Relaxed structures: GaBO3

One point defect at a time was put into GaBO3: O vacancy; Ga vacancy; B-on-Ga antisite. The perfect cell has 40 atoms. Its lattice was held, and the atoms relaxed.

A neutral O vacancy in GaBO3 (R-3c), 40-atom cell, relaxed in PBEsol (VASP):
39
Lattice="0 -5.3001 -4.724 -4.59 2.65 -4.724 4.59 2.65 -4.724" pbc="T T T"
Ga 2.285 -1.316 -11.792
O 0.67 1.204 -10.669
O 0.675 -1.206 -10.622
O -1.392 -0.023 -10.616
B 0 0 -10.626
O -2.981 -2.516 -8.281
O 1.601 -2.518 -8.277
B -2.291 -1.321 -8.258
O -0.907 -1.322 -8.264
B 2.299 -1.313 -8.317
O 3.685 -1.342 -8.3
O 1.657 -0.107 -8.327
O -0.688 1.441 -8.268
O -2.961 -0.113 -8.222
B -0.003 2.649 -8.237
O 1.368 2.658 -8.195
O -0.711 3.836 -8.249
Ga 0.141 0 -7.225
Ga 4.548 -0.012 -7.123
Ga -2.303 3.957 -7.076
O 0.689 -3.831 -5.897
O -1.389 -2.611 -5.944
B -0.014 -2.632 -5.925
O 0.672 -1.425 -5.918
O 2.974 0.113 -5.913
O -3.701 1.286 -5.901
O 0.899 1.293 -5.912
B 2.287 1.311 -5.915
O -1.602 2.351 -5.87
O 2.977 2.509 -5.904
B -2.327 1.18 -5.791
Ga -2.196 -0.979 -4.958
Ga 2.293 -1.327 -4.721
Ga 0.002 2.62 -4.725
Ga 4.584 2.641 -4.723
O -0.685 -1.19 -3.565
B 0.014 -0.007 -3.524
O 1.396 -0.003 -3.526
O -0.686 1.185 -3.535

A neutral Ga vacancy in GaBO3 (R-3c), 40-atom cell, spin-polarized, relaxed in PBEsol (VASP):
{"group": "R-3", "cell": {"a": 9.18, "c": 14.172}, "sites": [["B", "6c", 0, 0, 0.2495], ["B", "18f", 0.0015, 0.5008, 0.7505], ["Ga", "3b", 0, 0, 0.5], ["Ga", "9d", 0, 0.5, 0.5], ["Ga", "9e", 0, 0.5, 0], ["O", "18f", 0.0015, 0.1511, 0.2508], ["O", "18f", 0.0023, 0.3516, 0.7462], ["O", "18f", 0.0156, 0.8263, 0.0925], ["O", "18f", 0.0157, 0.1811, 0.5841]]}

A neutral B-on-Ga antisite in GaBO3 (R-3c), 40-atom cell, relaxed in PBEsol (VASP):
40
Lattice="0 -5.3001 -4.724 -4.59 2.65 -4.724 4.59 2.65 -4.724" pbc="T T T"
B -0.027 0.012 -10.665
O 0.68 1.209 -10.698
O 0.683 -1.175 -10.636
O -1.412 -0.02 -10.607
Ga 0.009 -2.646 -9.441
Ga 2.243 1.307 -9.439
O -3.088 -2.425 -8.545
O 1.556 -2.516 -8.256
B 2.282 -1.319 -8.262
B -2.348 -1.242 -8.298
O 1.54 -0.133 -8.276
O -0.701 1.416 -8.289
B -0.03 2.645 -8.269
O 1.364 2.633 -8.292
O -0.988 -1.336 -8.231
O 3.619 -1.314 -8.206
O -3.029 -0.057 -8.205
O -0.666 3.823 -8.227
Ga -0.021 -0.015 -7.077
Ga 4.453 -0.042 -7.143
Ga 2.279 3.84 -7.025
O 2.954 2.482 -5.966
O -1.42 -2.698 -5.908
O 0.664 -1.554 -5.875
O -1.652 0.126 -5.899
O 2.968 0.116 -5.875
O 0.878 1.272 -5.865
B 2.28 1.327 -5.893
B -2.235 1.359 -5.868
O -1.529 2.534 -5.926
O 0.659 -3.969 -5.799
B -0.051 -2.727 -5.82
O -3.629 1.554 -5.735
B -3.767 2.797 -5.049
Ga 2.284 -1.302 -4.711
O -0.714 -1.186 -3.555
B -0.032 0.017 -3.517
O 1.35 0.009 -3.496
O -0.728 1.216 -3.515
Ga 2.407 1.367 -2.503
